Relaxed structures: GdCuSn

A uniaxial stress strained GdCuSn along [1-100]. Positive strain is tensile. The atoms and the rest of the lattice relaxed, so that the only stress is the imposed one.

GdCuSn (P63mc), spin-polarized, relaxed in PBE (VASP):
{"group": "P6_3mc", "cell": {"a": 4.574, "c": 7.395}, "sites": [["Cu", "2b", "1/3", "2/3", 0.8142], ["Gd", "2a", 0, 0, 0.4994], ["Sn", "2b", "1/3", "2/3", 0.2296]]}

GdCuSn (P63mc), -1% uniaxial strain along [1-100], spin-polarized, relaxed in PBE (VASP):
{"group": "Cmc2_1", "cell": {"a": 4.588, "b": 7.843, "c": 7.418}, "sites": [["Cu", "4a", 0, 0.3322, 0.186], ["Gd", "4a", 0, 0.0016, 0.5004], ["Sn", "4a", 0, 0.3339, 0.7703]]}

GdCuSn (P63mc), +1% uniaxial strain along [1-100], spin-polarized, relaxed in PBE (VASP):
{"group": "Cmc2_1", "cell": {"a": 4.561, "b": 8.002, "c": 7.375}, "sites": [["Cu", "4a", 0, 0.3344, 0.6854], ["Gd", "4a", 0, 0.0014, 0.5007], ["Sn", "4a", 0, 0.3328, 0.2707]]}

GdCuSn (P63mc), +2% uniaxial strain along [1-100], spin-polarized, relaxed in PBE (VASP):
{"group": "Cmc2_1", "cell": {"a": 4.548, "b": 8.081, "c": 7.351}, "sites": [["Cu", "4a", 0, 0.3353, 0.6848], ["Gd", "4a", 0, 0.0029, 0.5009], ["Sn", "4a", 0, 0.3323, 0.2711]]}

GdCuSn (P63mc), +2% uniaxial strain along [1-100], other dimensions held, spin-polarized, relaxed in PBE (VASP):
{"group": "Cmc2_1", "cell": {"a": 4.574, "b": 8.081, "c": 7.396}, "sites": [["Cu", "4a", 0, 0.3349, 0.6846], ["Gd", "4a", 0, 0.0023, 0.5011], ["Sn", "4a", 0, 0.3325, 0.2711]]}
